Relaxed structures: MgTiCu4

One point defect at a time was put into MgTiCu4: Ti-on-Mg antisite; Ti vacancy; Cu vacancy (14-fold site). The perfect cell has 24 atoms. Its lattice was held, and the atoms relaxed.

A neutral Ti-on-Mg antisite in MgTiCu4 (P4/mmm), 24-atom cell, spin-polarized, relaxed in r2SCAN (VASP):
{"group": "I4/mmm", "cell": {"a": 6.19, "c": 16.954}, "sites": [["Cu", "4e", 0, 0, 0.1636], ["Cu", "4e", 0, 0, 0.3352], ["Cu", "8g", 0, 0.5, 0.164], ["Cu", "16m", 0.2466, 0.2466, 0.0892], ["Mg", "2b", 0, 0, 0.5], ["Mg", "4c", 0, 0.5, 0], ["Ti", "2a", 0, 0, 0], ["Ti", "8f", 0.25, 0.25, 0.25]]}

A neutral Ti-on-Mg antisite in MgTiCu4 (P4/mmm), 24-atom cell, spin-polarized, relaxed in PBEsol (VASP):
{"group": "I4/mmm", "cell": {"a": 6.168, "c": 16.858}, "sites": [["Cu", "4e", 0, 0, 0.1649], ["Cu", "4e", 0, 0, 0.3341], ["Cu", "8g", 0, 0.5, 0.1653], ["Cu", "16m", 0.2456, 0.2456, 0.0899], ["Mg", "2b", 0, 0, 0.5], ["Mg", "4c", 0, 0.5, 0], ["Ti", "2a", 0, 0, 0], ["Ti", "8f", 0.25, 0.25, 0.25]]}

A neutral Ti vacancy in MgTiCu4 (P4/mmm), 24-atom cell, spin-polarized, relaxed in r2SCAN (VASP):
{"group": "I4/mmm", "cell": {"a": 6.19, "c": 16.954}, "sites": [["Cu", "4e", 0, 0, 0.152], ["Cu", "4e", 0, 0, 0.335], ["Cu", "8g", 0, 0.5, 0.1558], ["Cu", "16m", 0.2277, 0.2277, 0.42], ["Mg", "8f", 0.25, 0.25, 0.25], ["Ti", "2a", 0, 0, 0], ["Ti", "4c", 0, 0.5, 0]]}

A neutral Ti vacancy in MgTiCu4 (P4/mmm), 24-atom cell, spin-polarized, relaxed in PBEsol (VASP):
{"group": "I4/mmm", "cell": {"a": 6.168, "c": 16.858}, "sites": [["Cu", "4e", 0, 0, 0.1516], ["Cu", "4e", 0, 0, 0.3373], ["Cu", "8g", 0, 0.5, 0.1552], ["Cu", "16m", 0.2313, 0.2313, 0.4209], ["Mg", "8f", 0.25, 0.25, 0.25], ["Ti", "2a", 0, 0, 0], ["Ti", "4c", 0, 0.5, 0]]}

A neutral Cu vacancy (14-fold site) in MgTiCu4 (P4/mmm), 24-atom cell, spin-polarized, relaxed in r2SCAN (VASP):
{"group": "I4mm", "cell": {"a": 6.19, "c": 16.954}, "sites": [["Cu", "2a", 0, 0, 0.3392], ["Cu", "2a", 0, 0, 0.664], ["Cu", "2a", 0, 0, 0.8296], ["Cu", "4b", 0, 0.5, 0.1637], ["Cu", "4b", 0, 0.5, 0.3346], ["Cu", "8c", 0.225, 0.225, 0.0949], ["Cu", "8c", 0.2493, 0.2493, 0.4076], ["Mg", "2a", 0, 0, 0.5067], ["Mg", "2a", 0, 0, 0.9925], ["Mg", "4b", 0, 0.5, 0.0015], ["Ti", "8c", 0.241, 0.241, 0.2479]]}

A neutral Cu vacancy (14-fold site) in MgTiCu4 (P4/mmm), 24-atom cell, spin-polarized, relaxed in PBEsol (VASP):
{"group": "I4mm", "cell": {"a": 6.168, "c": 16.858}, "sites": [["Cu", "2a", 0, 0, 0.3373], ["Cu", "2a", 0, 0, 0.6652], ["Cu", "2a", 0, 0, 0.8278], ["Cu", "4b", 0, 0.5, 0.1658], ["Cu", "4b", 0, 0.5, 0.3327], ["Cu", "8c", 0.22, 0.22, 0.0965], ["Cu", "8c", 0.2482, 0.2482, 0.4066], ["Mg", "2a", 0, 0, 0.5077], ["Mg", "2a", 0, 0, 0.9906], ["Mg", "4b", 0, 0.5, 0.0021], ["Ti", "8c", 0.2406, 0.2406, 0.2479]]}
